Relaxed structures: ScInN2

In ScInN2, every In atom was replaced by Al, Ga or Y. Each began in the structure of ScInN2, and the atoms and the lattice relaxed within its symmetry.

ScGaN2 (I41/amd), unstable to distortion according to a learned potential, relaxed in PBEsol (VASP):
{"group": "I4_1/amd", "origin": 2, "cell": {"a": 4.461, "c": 8.398}, "sites": [["Ga", "4a", 0, 0.25, 0.875], ["N", "8e", 0, 0.25, 0.1168], ["Sc", "4b", 0, 0.25, 0.375]]}

ScYN2 (I41/amd), held on the lattice of ScInN2, relaxed in PBEsol (VASP):
{"group": "I4_1/amd", "origin": 2, "cell": {"a": 4.584, "c": 9.079}, "sites": [["N", "8e", 0, 0.25, 0.1336], ["Sc", "4b", 0, 0.25, 0.375], ["Y", "4a", 0, 0.25, 0.875]]}
